Computed properties of Mn8Ga3Ge (Amm2)

This crystal was built from Mn2Ge (I4/mmm) by replacing 75% of the Ge by Ga in an ordered pattern.

How was it computed?
The geometry is from r2SCAN (our DFT code, 500 eV cutoff) under symmetry constraints. Single-point runs followed with the hybrid HSE06 (our DFT code).

Computing times, on virtual CPUs of a shared AMD EPYC server
Method | k-points | One run
r2SCAN (our DFT code) | 6×7×7 | 4.6 min on 2 CPUs
r2SCAN (VASP) | 6×7×7 | not given
HSE06 (our DFT code) | 6×7×7 | 3.6 min on 16 CPUs
HISS (our DFT code) | 6×7×7 | 2.6 min on 16 CPUs
PBEsol+DMFT (w2dynamics) | 8×6×8 | not given
One run is the wall time to compute the 12-atom cell from scratch, at fixed geometry with those k-points, plus any analysis of its bands, orbitals and charges, which differs between methods. DMFT's k-points and times are for primitive cells, which can have fewer atoms, and one run covers its bands and all the iterations of its loop.

r2SCAN tends to overstate a metal's moments. The formation energy's elemental references include antiferromagnetic fcc Mn. HSE06 tends to make a metal's bands too wide and its moments too large, so a GGA is often nearer to measurement. Bulk Mn8Ga3Ge was computed with parallel spins. At its relaxed geometry under PBEsol, the lower of two antiparallel starts ends about 35 meV per magnetic atom higher, and no other order was tried. That test may not hold for r2SCAN, which finds much larger moments.

Where are the atoms?
The crystal is orthorhombic (Amm2). Its primitive cell in extended XYZ format, in Å:
12
Lattice="-3.7471 3.7471 0 -3.7451 -3.7451 0 1.8726 1.8726 6.6779" pbc="T T T"
Mn -3.744 1.876 0.001
Mn -3.749 -1.874 0.001
Mn -1.871 0.003 0.001
Mn -5.621 -0.001 0.001
Mn 0 0 2.274
Mn -3.746 0.001 2.265
Mn -1.874 1.874 4.406
Mn -1.873 -1.873 4.407
Ge 0 0 4.851
Ga -3.746 0.001 4.838
Ga -1.874 1.874 1.831
Ga -1.873 -1.873 1.834

What is known of its stability?
At 0 K, the machine-learned potential SevenNet-l3i5 finds no imaginary vibration in a supercell of 48 atoms. Its r2SCAN energy of mixing from Mn2Ge and Mn2Ga in the I4/mmm structure is +7 meV/atom.

What does the calculation predict?
Formation energy (eV/atom): r2SCAN gives −0.100
Spin moment per atom (μB): r2SCAN gives 2.43, HSE06 gives 2.62
Volume per atom (Å³): r2SCAN gives 15.62

It has no band gap in r2SCAN, and the states at the Fermi level are mainly Mn d. It has none in HSE06 or HISS either. PBEsol in our DFT code disagrees on the volume per atom, giving 12.54 Å³. The machine-learned potential SevenNet-l3i5 disagrees on the volume per atom, giving 13.17 Å³. Dynamical mean-field theory (PBEsol+DMFT in w2dynamics; U = 6 eV and J = 0.76 eV on Mn d) describes the paramagnet at 600 K. Such results depend on U and J. The paramagnet is a bad metal, in which d electrons of Mn scatter too strongly to form quasiparticles, so it has no mass enhancement. It has unscreened d moments of up to 3.5 μB.